Relaxed structures: SnSi2Ge3

In SnSi2Ge3, one Ge atom in 12 (next to 1 Ge and 3 Sn) was replaced by P, S or Sb. All runs used one cell of 24 atoms, in which the atoms and the lattice relaxed.

SnSi2Ge3 (P3m1), relaxed in PBE (GPAW):
{"group": "P3m1", "cell": {"a": 4.104, "c": 10.104}, "sites": [["Ge", "1a", 0, 0, 0.5056], ["Ge", "1c", "2/3", "1/3", 0.1793], ["Ge", "1c", "2/3", "1/3", 0.4246], ["Si", "1a", 0, 0, 0.747], ["Si", "1b", "1/3", "2/3", 0.8168], ["Sn", "1b", "1/3", "2/3", 0.0767]]}

P substituting for Ge (next to 1 Ge and 3 Sn) in SnSi2Ge3 (P3m1), 1 in 12, relaxed in PBE (GPAW):
{"group": "P3m1", "cell": {"a": 8.183, "c": 10.085}, "sites": [["Ge", "1a", 0, 0, 0.5789], ["Ge", "1c", "2/3", "1/3", 0.4894], ["Ge", "3d", 0.0047, 0.5023, 0.8181], ["Ge", "3d", 0.1667, 0.3334, 0.4955], ["Ge", "3d", 0.5004, 0.0007, 0.5726], ["P", "1a", 0, 0, 0.8221], ["Si", "1b", "1/3", "2/3", 0.1896], ["Si", "1c", "2/3", "1/3", 0.2464], ["Si", "3d", 0.1656, 0.3313, 0.2539], ["Si", "3d", 0.3302, 0.1651, 0.1846], ["Sn", "1b", "1/3", "2/3", 0.9291], ["Sn", "3d", 0.3346, 0.1673, 0.9235]]}

S substituting for Ge (next to 1 Ge and 3 Sn) in SnSi2Ge3 (P3m1), 1 in 12, relaxed in PBE (GPAW):
{"group": "P3m1", "cell": {"a": 8.155, "c": 10.225}, "sites": [["Ge", "1a", 0, 0, 0.5658], ["Ge", "1c", "2/3", "1/3", 0.493], ["Ge", "3d", 0.0055, 0.5027, 0.8183], ["Ge", "3d", 0.1679, 0.3357, 0.4925], ["Ge", "3d", 0.5003, 0.0005, 0.5747], ["S", "1a", 0, 0, 0.8104], ["Si", "1b", "1/3", "2/3", 0.1855], ["Si", "1c", "2/3", "1/3", 0.2527], ["Si", "3d", 0.1668, 0.3337, 0.2539], ["Si", "3d", 0.3329, 0.1664, 0.1864], ["Sn", "1b", "1/3", "2/3", 0.9294], ["Sn", "3d", 0.3427, 0.1714, 0.9286]]}

Sb substituting for Ge (next to 1 Ge and 3 Sn) in SnSi2Ge3 (P3m1), 1 in 12, relaxed in PBE (GPAW):
{"group": "P3m1", "cell": {"a": 8.254, "c": 10.206}, "sites": [["Ge", "1a", 0, 0, 0.5553], ["Ge", "1c", "2/3", "1/3", 0.4938], ["Ge", "3d", 0.0044, 0.5022, 0.8188], ["Ge", "3d", 0.1693, 0.3386, 0.4909], ["Ge", "3d", 0.5006, 0.0011, 0.5741], ["Sb", "1a", 0, 0, 0.8184], ["Si", "1b", "1/3", "2/3", 0.1838], ["Si", "1c", "2/3", "1/3", 0.2546], ["Si", "3d", 0.1675, 0.335, 0.2516], ["Si", "3d", 0.334, 0.167, 0.1891], ["Sn", "1b", "1/3", "2/3", 0.9264], ["Sn", "3d", 0.3536, 0.1768, 0.9314]]}
